Relaxed structures: BaCaCuAl

In BaCaCuAl, one Al atom in 7 was replaced by Ni, Zn or In. All runs used one cell of 28 atoms, in which the atoms and the lattice relaxed.

BaCaCuAl (R3m), relaxed in r2SCAN:
{"group": "R3m", "cell": {"a": 4.33, "c": 24.789}, "sites": [["Al", "3a", 0, 0, 0.2351], ["Ba", "3a", 0, 0, 0.9979], ["Ca", "3a", 0, 0, 0.8231], ["Cu", "3a", 0, 0, 0.5656]]}

BaCaCuAl (R3m), relaxed in PBEsol:
{"group": "R3m", "cell": {"a": 4.285, "c": 23.93}, "sites": [["Al", "3a", 0, 0, 0.7648], ["Ba", "3a", 0, 0, 0.0002], ["Ca", "3a", 0, 0, 0.1786], ["Cu", "3a", 0, 0, 0.4347]]}

BaCaCuAl (R3m), relaxed in HISS:
{"group": "R3m", "cell": {"a": 4.403, "c": 24.879}, "sites": [["Al", "3a", 0, 0, 0.2355], ["Ba", "3a", 0, 0, 0.9967], ["Ca", "3a", 0, 0, 0.8235], ["Cu", "3a", 0, 0, 0.566]]}

BaCaCuAl (R3m), relaxed in HSE06:
{"group": "R3m", "cell": {"a": 4.393, "c": 24.738}, "sites": [["Al", "3a", 0, 0, 0.7646], ["Ba", "3a", 0, 0, 0.0027], ["Ca", "3a", 0, 0, 0.1769], ["Cu", "3a", 0, 0, 0.4341]]}

Ni substituting for Al in BaCaCuAl (R3m), 1 in 7, relaxed in r2SCAN:
{"group": "R3", "cell": {"a": 11.532, "c": 24.12}, "sites": [["Al", "9b", 0.0475, 0.8086, 0.6134], ["Al", "9b", 0.1444, 0.4295, 0.9498], ["Ba", "3a", 0, 0, 0.709], ["Ba", "9b", 0.0517, 0.8099, 0.3799], ["Ba", "9b", 0.1504, 0.4368, 0.7084], ["Ca", "3a", 0, 0, 0.5366], ["Ca", "9b", 0.0475, 0.8118, 0.2043], ["Ca", "9b", 0.1538, 0.4454, 0.5414], ["Cu", "3a", 0, 0, 0.2808], ["Cu", "9b", 0.0466, 0.8114, 0.9487], ["Cu", "9b", 0.1427, 0.4283, 0.2786], ["Ni", "3a", 0, 0, 0.9518]]}

Ni substituting for Al in BaCaCuAl (R3m), 1 in 7, relaxed in PBEsol:
{"group": "R3", "cell": {"a": 11.406, "c": 23.295}, "sites": [["Al", "9b", 0.0474, 0.8086, 0.613], ["Al", "9b", 0.1446, 0.4292, 0.95], ["Ba", "3a", 0, 0, 0.7101], ["Ba", "9b", 0.0525, 0.81, 0.3816], ["Ba", "9b", 0.1503, 0.4368, 0.7102], ["Ca", "3a", 0, 0, 0.5343], ["Ca", "9b", 0.0474, 0.8119, 0.2024], ["Ca", "9b", 0.1552, 0.4473, 0.54], ["Cu", "3a", 0, 0, 0.2808], ["Cu", "9b", 0.0464, 0.8114, 0.9494], ["Cu", "9b", 0.1422, 0.428, 0.2781], ["Ni", "3a", 0, 0, 0.9527]]}

Ni substituting for Al in BaCaCuAl (R3m), 1 in 7, relaxed in HISS:
{"group": "R3", "cell": {"a": 11.754, "c": 24.019}, "sites": [["Al", "9b", 0.0475, 0.2364, 0.7159], ["Al", "9b", 0.1432, 0.7143, 0.054], ["Ba", "3a", 0, 0, 0.292], ["Ba", "9b", 0.0471, 0.2297, 0.9595], ["Ba", "9b", 0.1429, 0.7187, 0.287], ["Ca", "3a", 0, 0, 0.464], ["Ca", "9b", 0.0404, 0.2194, 0.1243], ["Ca", "9b", 0.146, 0.7136, 0.462], ["Cu", "3a", 0, 0, 0.7181], ["Cu", "9b", 0.0484, 0.2386, 0.3884], ["Cu", "9b", 0.1406, 0.7136, 0.7178], ["Ni", "3a", 0, 0, 0.0475]]}

Ni substituting for Al in BaCaCuAl (R3m), 1 in 7, relaxed in HSE06:
{"group": "R3", "cell": {"a": 11.721, "c": 23.927}, "sites": [["Al", "9b", 0.0478, 0.2366, 0.5733], ["Al", "9b", 0.1429, 0.7144, 0.9113], ["Ba", "3a", 0, 0, 0.1489], ["Ba", "9b", 0.0471, 0.23, 0.816], ["Ba", "9b", 0.1429, 0.7186, 0.1437], ["Ca", "3a", 0, 0, 0.3215], ["Ca", "9b", 0.0405, 0.2191, 0.9819], ["Ca", "9b", 0.1458, 0.7135, 0.3195], ["Cu", "3a", 0, 0, 0.5752], ["Cu", "9b", 0.0482, 0.2386, 0.2456], ["Cu", "9b", 0.1417, 0.7135, 0.5747], ["Ni", "3a", 0, 0, 0.9045]]}

Zn substituting for Al in BaCaCuAl (R3m), 1 in 7, relaxed in r2SCAN:
{"group": "R3", "cell": {"a": 11.508, "c": 24.442}, "sites": [["Al", "9b", 0.0472, 0.2366, 0.7173], ["Al", "9b", 0.144, 0.7142, 0.0511], ["Ba", "3a", 0, 0, 0.2873], ["Ba", "9b", 0.0473, 0.2371, 0.956], ["Ba", "9b", 0.1429, 0.7152, 0.287], ["Ca", "3a", 0, 0, 0.4631], ["Ca", "9b", 0.0461, 0.2355, 0.1278], ["Ca", "9b", 0.1431, 0.7144, 0.4628], ["Cu", "3a", 0, 0, 0.7205], ["Cu", "9b", 0.0485, 0.2385, 0.3869], ["Cu", "9b", 0.1408, 0.7142, 0.7195], ["Zn", "3a", 0, 0, 0.0519]]}

Zn substituting for Al in BaCaCuAl (R3m), 1 in 7, relaxed in PBEsol:
{"group": "R3", "cell": {"a": 11.382, "c": 23.641}, "sites": [["Al", "9b", 0.0473, 0.8104, 0.6153], ["Al", "9b", 0.144, 0.4299, 0.9495], ["Ba", "3a", 0, 0, 0.7138], ["Ba", "9b", 0.0489, 0.8096, 0.3813], ["Ba", "9b", 0.1434, 0.4291, 0.7124], ["Ca", "3a", 0, 0, 0.535], ["Ca", "9b", 0.0476, 0.8098, 0.2021], ["Ca", "9b", 0.1452, 0.4328, 0.5374], ["Cu", "3a", 0, 0, 0.2792], ["Cu", "9b", 0.0474, 0.8079, 0.9474], ["Cu", "9b", 0.1429, 0.4281, 0.2794], ["Zn", "3a", 0, 0, 0.9492]]}

Zn substituting for Al in BaCaCuAl (R3m), 1 in 7, relaxed in HISS:
{"group": "R3", "cell": {"a": 11.721, "c": 24.448}, "sites": [["Al", "9b", 0.047, 0.2365, 0.7172], ["Al", "9b", 0.1454, 0.7153, 0.0506], ["Ba", "3a", 0, 0, 0.2879], ["Ba", "9b", 0.047, 0.2384, 0.9564], ["Ba", "9b", 0.1428, 0.7146, 0.2881], ["Ca", "3a", 0, 0, 0.4628], ["Ca", "9b", 0.0465, 0.2383, 0.1279], ["Ca", "9b", 0.1428, 0.7145, 0.4624], ["Cu", "3a", 0, 0, 0.7202], ["Cu", "9b", 0.0499, 0.2387, 0.3865], ["Cu", "9b", 0.1388, 0.7141, 0.7195], ["Zn", "3a", 0, 0, 0.0519]]}

Zn substituting for Al in BaCaCuAl (R3m), 1 in 7, relaxed in HSE06:
{"group": "R3", "cell": {"a": 11.695, "c": 24.316}, "sites": [["Al", "9b", 0.047, 0.2364, 0.5744], ["Al", "9b", 0.1452, 0.715, 0.908], ["Ba", "3a", 0, 0, 0.1447], ["Ba", "9b", 0.0472, 0.2385, 0.813], ["Ba", "9b", 0.1428, 0.7147, 0.1446], ["Ca", "3a", 0, 0, 0.3204], ["Ca", "9b", 0.0464, 0.2377, 0.9853], ["Ca", "9b", 0.1429, 0.7146, 0.3199], ["Cu", "3a", 0, 0, 0.5774], ["Cu", "9b", 0.0495, 0.2387, 0.2437], ["Cu", "9b", 0.139, 0.7142, 0.5766], ["Zn", "3a", 0, 0, 0.909]]}

In substituting for Al in BaCaCuAl (R3m), 1 in 7, relaxed in r2SCAN:
{"group": "R3", "cell": {"a": 11.542, "c": 24.713}, "sites": [["Al", "9b", 0.0462, 0.2362, 0.7178], ["Al", "9b", 0.1447, 0.7129, 0.0501], ["Ba", "3a", 0, 0, 0.2863], ["Ba", "9b", 0.0479, 0.2412, 0.9542], ["Ba", "9b", 0.1429, 0.7135, 0.2881], ["Ca", "3a", 0, 0, 0.4625], ["Ca", "9b", 0.0495, 0.2435, 0.1292], ["Ca", "9b", 0.1429, 0.7151, 0.4626], ["Cu", "3a", 0, 0, 0.7208], ["Cu", "9b", 0.0472, 0.2381, 0.3866], ["Cu", "9b", 0.1336, 0.7159, 0.7204], ["In", "3a", 0, 0, 0.0512]]}

In substituting for Al in BaCaCuAl (R3m), 1 in 7, relaxed in PBEsol:
{"group": "R3", "cell": {"a": 11.429, "c": 23.829}, "sites": [["Al", "9b", 0.046, 0.8114, 0.6168], ["Al", "9b", 0.1434, 0.4305, 0.9489], ["Ba", "3a", 0, 0, 0.7159], ["Ba", "9b", 0.0468, 0.8096, 0.3802], ["Ba", "9b", 0.1403, 0.4258, 0.714], ["Ca", "3a", 0, 0, 0.5359], ["Ca", "9b", 0.0485, 0.8094, 0.2024], ["Ca", "9b", 0.1389, 0.4223, 0.5359], ["Cu", "3a", 0, 0, 0.279], ["Cu", "9b", 0.0491, 0.8004, 0.946], ["Cu", "9b", 0.1422, 0.4285, 0.2801], ["In", "3a", 0, 0, 0.948]]}

In substituting for Al in BaCaCuAl (R3m), 1 in 7, relaxed in HISS:
{"group": "R3", "cell": {"a": 11.731, "c": 24.798}, "sites": [["Al", "9b", 0.0467, 0.2363, 0.7174], ["Al", "9b", 0.1451, 0.7134, 0.0495], ["Ba", "3a", 0, 0, 0.2872], ["Ba", "9b", 0.0473, 0.2403, 0.9555], ["Ba", "9b", 0.143, 0.7137, 0.2891], ["Ca", "3a", 0, 0, 0.4619], ["Ca", "9b", 0.0497, 0.2453, 0.1291], ["Ca", "9b", 0.1431, 0.7158, 0.4622], ["Cu", "3a", 0, 0, 0.7203], ["Cu", "9b", 0.0478, 0.2384, 0.3859], ["Cu", "9b", 0.1341, 0.7156, 0.7203], ["In", "3a", 0, 0, 0.0521]]}

In substituting for Al in BaCaCuAl (R3m), 1 in 7, relaxed in HSE06:
{"group": "R3", "cell": {"a": 11.711, "c": 24.63}, "sites": [["Al", "9b", 0.0465, 0.8118, 0.3315], ["Al", "9b", 0.1438, 0.4304, 0.6634], ["Ba", "3a", 0, 0, 0.4282], ["Ba", "9b", 0.047, 0.8098, 0.0925], ["Ba", "9b", 0.1405, 0.4266, 0.426], ["Ca", "3a", 0, 0, 0.2521], ["Ca", "9b", 0.0493, 0.8097, 0.9183], ["Ca", "9b", 0.1372, 0.4204, 0.2514], ["Cu", "3a", 0, 0, 0.9938], ["Cu", "9b", 0.0489, 0.8004, 0.6604], ["Cu", "9b", 0.1427, 0.4283, 0.9952], ["In", "3a", 0, 0, 0.6614]]}
